Tetragonal Ti2Ru4AgAl3 from first principles

Ti2Ru4AgAl3 was modelled from Ti2Ru4IrAl3 (P4mm; itself made from RuAl by substitution) by replacing Ir by Ag.

How was it computed?
Structure relaxed by PBEsol in the program GPAW. Also run on that structure: LAK (VASP). Relaxed separately: the machine-learned potential PET-OMat-S.

Computing times, on virtual CPUs of a shared server
Method | k-points | One run
PBEsol (GPAW) | 11×11×2 | 1.9 min on 8 CPUs
LAK (VASP) | 11×11×2 | not given
PET-OMat-S | n/a | under 1 s on 1 CPU
One run is the wall time to compute the 10-atom cell from scratch, at fixed geometry with those k-points, plus any analysis of its bands, orbitals and charges, which differs between methods.

The density of states is a broadened average over interpolated bands, and can be 20% or more from the value at the Fermi level itself. A review of the runs doubts the density of states, as the k-mesh, or the interpolation on it, may be too coarse.

What does the calculation predict?
Property | Method and value
Formation energy (eV/atom) | PBEsol gives −0.596, PET-OMat-S gives −0.600
Volume per atom (Å³) | PBEsol gives 14.18, PET-OMat-S gives 14.61
Bulk modulus (GPa) | PET-OMat-S gives 156
Density of states at E_F (states/eV per atom) | PBEsol gives 0.47, LAK gives 0.37

It has no band gap in PBEsol, and the states at the Fermi level are mainly Ru d and Ti d.

What is known of its stability?
At 0 K, PET-OMat-S finds no imaginary vibration in a supercell of 40 atoms.

Where are the atoms?
The crystal is tetragonal (P4mm). Its primitive cell in extended XYZ format, in Å:
10
Lattice="-3.0393 0 0 0 -3.0393 0 0 0 15.3454" pbc="T T T"
Al 0 0 2.901
Al 0 0 9.526
Al 0 0 12.348
Ti 0 0 15.306
Ti 0 0 5.835
Ru -1.52 -1.52 1.498
Ru -1.52 -1.52 4.503
Ru -1.52 -1.52 10.867
Ru -1.52 -1.52 13.825
Ag -1.52 -1.52 7.789